Computed properties of Mn2FeNi9 (P-3m1)

This crystal was built from MnNi3 (Pm-3m) by replacing 33.3% of the Mn by Pt in an ordered pattern, then replacing Pt by Fe.

r2SCAN: meta-GGA DFT, gave the structure
HSE06: hybrid DFT, relaxed for itself
PBEsol: plane-wave DFT, relaxed for itself

Computing times, on virtual CPUs of a shared AMD EPYC server
Method | k-points | One run
r2SCAN | 8×8×6 | 2 min on 1 CPU
PBEsol | 8×8×6 | 94 s on 1 CPU
r2SCAN (second run) | 8×8×6 | 98 s on 1 CPU
HSE06 | 8×8×6 | 1.7 min on 16 CPUs
PBEsol+DMFT (w2dynamics) | 10×10×6 | not given
One run is the wall time to compute the 12-atom cell from scratch, at fixed geometry with those k-points, plus any analysis of its bands, orbitals and charges, which differs between methods. DMFT's k-points and times are for primitive cells, which can have fewer atoms, and one run covers its bands and all the iterations of its loop.

r2SCAN tends to overstate a metal's moments. The formation energy's elemental references include antiferromagnetic fcc Mn. HSE06 tends to make a metal's bands too wide and its moments too large, so a GGA is often nearer to measurement. The density of states is a broadened average over interpolated bands, and can be 20% or more from the value at the Fermi level itself. The spins were started parallel, and another order may lie lower.

Property | Method and value
Formation energy (eV/atom) | r2SCAN gives −0.194, HSE06 gives −0.270, PBEsol gives −0.091
Spin moment per atom (μB) | r2SCAN gives 1.38, HSE06 gives 1.44, PBEsol gives 1.20
Volume per atom (Å³) | r2SCAN gives 11.06, HSE06 gives 11.42, PBEsol gives 10.74
Bulk modulus (GPa) | PBEsol gives 210
Density of states within 0.4 eV of E_F (states/eV per atom) | r2SCAN gives 0.51, HSE06 gives 0.22, PBEsol gives 0.94
Shear modulus (GPa) | PBEsol gives 109

It has no band gap in r2SCAN, and the states at the Fermi level are mainly Ni d. It has none in HSE06 either. Dynamical mean-field theory (PBEsol+DMFT in w2dynamics; U = 6.6 eV and J = 0.82 eV on Fe d; U = 6 eV and J = 0.76 eV on Mn d; U = 8.5 eV and J = 0.93 eV on Ni d) describes the paramagnet at 600 K. Such results depend on U and J. The paramagnet is a bad metal, in which d electrons of Fe and Mn scatter too strongly to form quasiparticles, so it has no mass enhancement. It has unscreened d moments of up to 3.5 μB.

At 0 K, r2SCAN finds no imaginary vibration at the zone centre.

data_Mn2FeNi9
_symmetry_space_group_name_H-M 'P-3m1'
_symmetry_Int_Tables_number 164
_cell_length_a 5.003
_cell_length_b 5.003
_cell_length_c 6.124
_cell_angle_alpha 90
_cell_angle_beta 90
_cell_angle_gamma 120
loop_
_atom_site_label
_atom_site_fract_x
_atom_site_fract_y
_atom_site_fract_z
Fe1 0 0 0
Mn1 0.6667 0.3333 0.3353
Ni1 0 0.5 0
Ni2 0.1657 0.3313 0.3307